Relaxed structures: Pt3Zn3Ge2

In Pt3Zn3Ge2, one Zn atom in 12 (next to 5 Pt and 1 Zn) was replaced by Mg, Al or In. All runs used one cell of 32 atoms, in which the atoms and the lattice relaxed.

Mg substituting for Zn (next to 5 Pt and 1 Zn) in Pt3Zn3Ge2 (Pm), 1 in 12, relaxed in PBEsol:
32
Lattice="0 8.0456 0 5.5166 0 -5.7236 -5.3516 4.0228 -5.7106" pbc="T T T"
Zn 1.243 6.034 -10.166
Zn 1.237 10.057 -10.205
Zn -0.339 4.014 -9.948
Zn -0.339 8.054 -9.948
Ge -2.034 10.057 -8.687
Ge -2.038 6.034 -8.643
Pt 1.646 3.945 -8.323
Pt 1.646 8.123 -8.323
Pt -1.133 4.009 -7.454
Pt -1.133 8.06 -7.454
Mg 0.616 6.034 -7.086
Zn 0.515 10.057 -7.11
Ge -3.048 4.005 -5.793
Ge 2.406 3.987 -5.84
Ge -3.048 8.064 -5.793
Ge 2.406 8.081 -5.84
Pt 4.013 2.011 -5.388
Pt -1.486 6.034 -5.396
Pt 3.962 6.034 -5.422
Pt -1.408 10.057 -5.389
Zn 1.199 2.011 -4.423
Zn 1.188 6.034 -4.36
Zn -0.361 4.041 -4.294
Zn -0.361 8.028 -4.294
Ge -2.087 2.011 -2.982
Ge -2.158 6.034 -2.958
Pt 1.542 4.013 -2.537
Pt 1.542 8.055 -2.537
Pt -1.202 4.024 -1.784
Pt -1.202 8.044 -1.784
Zn 0.433 2.011 -1.385
Zn 0.425 6.034 -1.406

Al substituting for Zn (next to 5 Pt and 1 Zn) in Pt3Zn3Ge2 (Pm), 1 in 12, relaxed in PBEsol:
32
Lattice="0 7.8294 0 5.5338 0 -5.8476 -5.3992 3.9147 -5.8639" pbc="T T T"
Zn 1.294 9.787 -10.423
Zn -0.305 3.929 -10.142
Zn -0.305 7.815 -10.142
Ge -2.121 5.872 -8.964
Ge -2.081 9.787 -8.952
Pt 1.581 3.965 -8.407
Pt 1.581 7.779 -8.407
Pt -1.172 3.929 -7.659
Pt -1.172 7.815 -7.659
Al 0.451 5.872 -7.253
Zn 0.483 9.787 -7.243
Ge -3.082 3.919 -6.039
Ge 2.431 3.933 -5.972
Ge -3.082 7.825 -6.039
Ge 2.431 7.811 -5.972
Pt 4.037 1.957 -5.513
Pt -1.408 5.872 -5.535
Pt 4.09 5.872 -5.498
Pt -1.457 9.787 -5.52
Zn 1.18 1.957 -4.596
Zn -4.227 5.872 -4.619
Zn 1.198 5.872 -4.554
Zn -0.422 3.907 -4.284
Zn -0.422 7.837 -4.284
Ge -2.171 1.957 -3.075
Ge -2.152 5.872 -3.084
Pt 1.539 3.913 -2.633
Pt 1.539 7.831 -2.633
Pt -1.243 3.914 -1.805
Pt -1.243 7.83 -1.805
Zn 0.418 1.957 -1.411
Zn 0.433 5.872 -1.412

In substituting for Zn (next to 5 Pt and 1 Zn) in Pt3Zn3Ge2 (Pm), 1 in 12, relaxed in PBEsol:
32
Lattice="0 7.1109 0 5.7797 0 -6.2268 -5.6804 3.5554 -6.2835" pbc="T T T"
Zn -0.308 3.51 -10.615
Zn -0.308 7.156 -10.615
Ge -2.274 5.333 -9.688
Ge -2.26 8.889 -9.741
Pt 1.667 3.336 -9.031
Pt 1.667 7.33 -9.031
Pt -1.363 3.479 -8.218
Pt -1.363 7.187 -8.218
In 0.479 5.333 -7.595
Zn 0.437 8.889 -7.399
Ge -3.258 3.496 -6.668
Ge -3.258 7.17 -6.668
Ge 2.623 3.436 -6.551
Ge 2.623 7.23 -6.551
Pt -1.718 5.333 -5.876
Pt 4.397 1.778 -5.805
Pt 4.213 5.333 -5.824
Pt -1.51 8.889 -5.793
Zn -4.464 5.333 -5.087
Zn 1.434 5.333 -4.978
Zn -4.298 8.889 -4.967
Zn 1.194 1.778 -4.812
Zn -0.442 3.691 -4.432
Zn -0.442 6.975 -4.432
Ge -2.146 1.778 -3.375
Ge -2.537 5.333 -3.428
Pt 1.552 3.622 -2.836
Pt 1.552 7.045 -2.836
Pt -1.333 3.675 -1.975
Pt -1.333 6.991 -1.975
Zn 0.357 1.778 -1.486
Zn 0.451 5.333 -1.206
